Relaxed structures: TaPd2

In TaPd2, one Ta atom in 9 was replaced by Na, Sn or Bi. All runs used one cell of 27 atoms, in which the atoms and the lattice relaxed.

TaPd2 (Immm), relaxed in BEEF-vdW (VASP):
{"group": "Immm", "cell": {"a": 2.906, "b": 3.894, "c": 8.536}, "sites": [["Pd", "4i", 0, 0, 0.3351], ["Ta", "2a", 0, 0, 0]]}

Na substituting for Ta in TaPd2 (Immm), 1 in 9, relaxed in r2SCAN (our DFT code):
{"group": "Immm", "cell": {"a": 8.495, "b": 8.799, "c": 11.29}, "sites": [["Na", "2a", 0, 0, 0], ["Pd", "4e", 0.1609, 0.5, 0.5], ["Pd", "8m", 0.1634, 0.5, 0.1643], ["Pd", "8n", 0.1648, 0.1688, 0.5], ["Pd", "16o", 0.1645, 0.169, 0.1691], ["Ta", "4g", 0, 0.3293, 0], ["Ta", "4i", 0, 0, 0.3339], ["Ta", "8l", 0, 0.334, 0.3329]]}

Na substituting for Ta in TaPd2 (Immm), 1 in 9, relaxed in PBEsol (our DFT code):
{"group": "Immm", "cell": {"a": 8.418, "b": 8.642, "c": 11.379}, "sites": [["Na", "2a", 0, 0, 0], ["Pd", "4e", 0.161, 0.5, 0.5], ["Pd", "8m", 0.1638, 0.5, 0.1645], ["Pd", "8n", 0.1654, 0.1682, 0.5], ["Pd", "16o", 0.1654, 0.1685, 0.1686], ["Ta", "4g", 0, 0.3296, 0], ["Ta", "4i", 0, 0, 0.3335], ["Ta", "8l", 0, 0.3336, 0.3328]]}

Na substituting for Ta in TaPd2 (Immm), 1 in 9, relaxed in BEEF-vdW (VASP):
{"group": "Immm", "cell": {"a": 8.598, "b": 8.867, "c": 11.491}, "sites": [["Na", "2a", 0, 0, 0], ["Pd", "4e", 0.1604, 0.5, 0.5], ["Pd", "8m", 0.1633, 0.5, 0.1656], ["Pd", "8n", 0.1647, 0.1672, 0.5], ["Pd", "16o", 0.1644, 0.1695, 0.1686], ["Ta", "4g", 0, 0.3322, 0], ["Ta", "4i", 0, 0, 0.3335], ["Ta", "8l", 0, 0.3333, 0.3332]]}

Sn substituting for Ta in TaPd2 (Immm), 1 in 9, relaxed in r2SCAN (our DFT code):
{"group": "Immm", "cell": {"a": 8.484, "b": 8.909, "c": 11.218}, "sites": [["Pd", "4e", 0.1598, 0.5, 0.5], ["Pd", "8m", 0.1627, 0.5, 0.1651], ["Pd", "8n", 0.1639, 0.1662, 0.5], ["Pd", "16o", 0.1659, 0.1707, 0.1685], ["Sn", "2a", 0, 0, 0], ["Ta", "4g", 0, 0.3319, 0], ["Ta", "4i", 0, 0, 0.333], ["Ta", "8l", 0, 0.3327, 0.3331]]}

Sn substituting for Ta in TaPd2 (Immm), 1 in 9, relaxed in PBEsol (our DFT code):
{"group": "Immm", "cell": {"a": 8.414, "b": 8.714, "c": 11.346}, "sites": [["Pd", "4e", 0.1602, 0.5, 0.5], ["Pd", "8m", 0.1634, 0.5, 0.165], ["Pd", "8n", 0.1646, 0.1664, 0.5], ["Pd", "16o", 0.1666, 0.1703, 0.1682], ["Sn", "2a", 0, 0, 0], ["Ta", "4g", 0, 0.3328, 0], ["Ta", "4i", 0, 0, 0.3332], ["Ta", "8l", 0, 0.3328, 0.3333]]}

Sn substituting for Ta in TaPd2 (Immm), 1 in 9, relaxed in BEEF-vdW (VASP):
{"group": "Immm", "cell": {"a": 8.584, "b": 8.914, "c": 11.48}, "sites": [["Pd", "4e", 0.1597, 0.5, 0.5], ["Pd", "8m", 0.1628, 0.5, 0.1654], ["Pd", "8n", 0.1641, 0.166, 0.5], ["Pd", "16o", 0.166, 0.1706, 0.1682], ["Sn", "2a", 0, 0, 0], ["Ta", "4g", 0, 0.3334, 0], ["Ta", "4i", 0, 0, 0.3332], ["Ta", "8l", 0, 0.3324, 0.3333]]}

Bi substituting for Ta in TaPd2 (Immm), 1 in 9, relaxed in r2SCAN (our DFT code):
{"group": "Immm", "cell": {"a": 8.485, "b": 8.894, "c": 11.342}, "sites": [["Bi", "2a", 0, 0, 0], ["Pd", "4e", 0.1586, 0.5, 0.5], ["Pd", "8m", 0.1629, 0.5, 0.1656], ["Pd", "8n", 0.1646, 0.1657, 0.5], ["Pd", "16o", 0.167, 0.1726, 0.17], ["Ta", "4g", 0, 0.3353, 0], ["Ta", "4i", 0, 0, 0.3342], ["Ta", "8l", 0, 0.3327, 0.3332]]}

Bi substituting for Ta in TaPd2 (Immm), 1 in 9, relaxed in PBEsol (our DFT code):
{"group": "Immm", "cell": {"a": 8.416, "b": 8.674, "c": 11.497}, "sites": [["Bi", "2a", 0, 0, 0], ["Pd", "4e", 0.1589, 0.5, 0.5], ["Pd", "8m", 0.1635, 0.5, 0.1652], ["Pd", "8n", 0.1655, 0.1665, 0.5], ["Pd", "16o", 0.168, 0.1712, 0.1701], ["Ta", "4g", 0, 0.3361, 0], ["Ta", "4i", 0, 0, 0.3345], ["Ta", "8l", 0, 0.3329, 0.3332]]}

Bi substituting for Ta in TaPd2 (Immm), 1 in 9, relaxed in BEEF-vdW (VASP):
{"group": "Immm", "cell": {"a": 8.584, "b": 8.876, "c": 11.649}, "sites": [["Bi", "2a", 0, 0, 0], ["Pd", "4e", 0.1585, 0.5, 0.5], ["Pd", "8m", 0.163, 0.5, 0.166], ["Pd", "8n", 0.1651, 0.166, 0.5], ["Pd", "16o", 0.1673, 0.1718, 0.1703], ["Ta", "4g", 0, 0.3376, 0], ["Ta", "4i", 0, 0, 0.3345], ["Ta", "8l", 0, 0.3324, 0.3334]]}
